Relaxed structures: VRu

The amount of Ca in VRu was varied, by putting it in place of one V atom in cells of 32, 16 and 8 atoms. In each cell the atoms and the lattice relaxed.

Ca substituting for V in VRu (Pm-3m), 6.25% Ca, relaxed in r2SCAN (our DFT code):
{"group": "Fm-3m", "cell": {"a": 12.032}, "sites": [["Ca", "4a", 0, 0, 0], ["Ru", "32f", 0.1226, 0.1226, 0.3774], ["Ru", "32f", 0.1314, 0.1314, 0.1314], ["V", "4b", 0, 0, 0.5], ["V", "8c", 0.25, 0.25, 0.25], ["V", "24d", 0, 0.25, 0.25], ["V", "24e", 0, 0, 0.2518]]}

Ca substituting for V in VRu (Pm-3m), 6.25% Ca, relaxed in PBEsol (our DFT code):
{"group": "Fm-3m", "cell": {"a": 11.964}, "sites": [["Ca", "4a", 0, 0, 0], ["Ru", "32f", 0.1227, 0.1227, 0.3773], ["Ru", "32f", 0.1309, 0.1309, 0.1309], ["V", "4b", 0, 0, 0.5], ["V", "8c", 0.25, 0.25, 0.25], ["V", "24d", 0, 0.25, 0.25], ["V", "24e", 0, 0, 0.2514]]}

Ca substituting for V in VRu (Pm-3m), 6.25% Ca, relaxed in HSE06 (our DFT code):
{"group": "Fm-3m", "cell": {"a": 11.991}, "sites": [["Ca", "4a", 0, 0, 0], ["Ru", "32f", 0.121, 0.121, 0.379], ["Ru", "32f", 0.1334, 0.1334, 0.1334], ["V", "4b", 0, 0, 0.5], ["V", "8c", 0.25, 0.25, 0.25], ["V", "24d", 0, 0.25, 0.25], ["V", "24e", 0, 0, 0.248]]}

Ca substituting for V in VRu (Pm-3m), 12.5% Ca, spin-polarized, relaxed in r2SCAN (our DFT code):
{"group": "Pm-3m", "cell": {"a": 6.073}, "sites": [["Ca", "1a", 0, 0, 0], ["Ru", "8g", 0.2607, 0.2607, 0.2607], ["V", "1b", 0.5, 0.5, 0.5], ["V", "3c", 0, 0.5, 0.5], ["V", "3d", 0, 0, 0.5]]}

Ca substituting for V in VRu (Pm-3m), 12.5% Ca, spin-polarized, relaxed in PBEsol (our DFT code):
{"group": "Pm-3m", "cell": {"a": 6.017}, "sites": [["Ca", "1a", 0, 0, 0], ["Ru", "8g", 0.2583, 0.2583, 0.2583], ["V", "1b", 0.5, 0.5, 0.5], ["V", "3c", 0, 0.5, 0.5], ["V", "3d", 0, 0, 0.5]]}

Ca substituting for V in VRu (Pm-3m), 12.5% Ca, spin-polarized, relaxed in HSE06 (our DFT code):
{"group": "Pm-3m", "cell": {"a": 6.086}, "sites": [["Ca", "1a", 0, 0, 0], ["Ru", "8g", 0.2628, 0.2628, 0.2628], ["V", "1b", 0.5, 0.5, 0.5], ["V", "3c", 0, 0.5, 0.5], ["V", "3d", 0, 0, 0.5]]}

Ca substituting for V in VRu (Pm-3m), 25% Ca, relaxed in r2SCAN (our DFT code):
{"group": "Im-3m", "cell": {"a": 6.119}, "sites": [["Ca", "2a", 0, 0, 0], ["Ru", "8c", 0.25, 0.25, 0.25], ["V", "6b", 0, 0, 0.5]]}

Ca substituting for V in VRu (Pm-3m), 25% Ca, relaxed in PBEsol (our DFT code):
{"group": "Im-3m", "cell": {"a": 6.077}, "sites": [["Ca", "2a", 0, 0, 0], ["Ru", "8c", 0.25, 0.25, 0.25], ["V", "6b", 0, 0, 0.5]]}

Ca substituting for V in VRu (Pm-3m), 25% Ca, relaxed in AM05 (ABINIT):
{"group": "Im-3m", "cell": {"a": 6.075}, "sites": [["Ca", "2a", 0, 0, 0], ["Ru", "8c", 0.25, 0.25, 0.25], ["V", "6b", 0, 0, 0.5]]}

Ca substituting for V in VRu (Pm-3m), 25% Ca, relaxed in MS2 (VASP):
{"group": "Im-3m", "cell": {"a": 6.101}, "sites": [["Ca", "2a", 0, 0, 0], ["Ru", "8c", 0.25, 0.25, 0.25], ["V", "6b", 0, 0, 0.5]]}

Ca substituting for V in VRu (Pm-3m), 25% Ca, relaxed in HSE06 (our DFT code):
{"group": "Im-3m", "cell": {"a": 6.091}, "sites": [["Ca", "2a", 0, 0, 0], ["Ru", "8c", 0.25, 0.25, 0.25], ["V", "6b", 0, 0, 0.5]]}

Ca substituting for V in VRu (Pm-3m), 25% Ca, relaxed in LDA (SIESTA):
{"group": "Im-3m", "cell": {"a": 6.039}, "sites": [["Ca", "2a", 0, 0, 0], ["Ru", "8c", 0.25, 0.25, 0.25], ["V", "6b", 0, 0, 0.5]]}
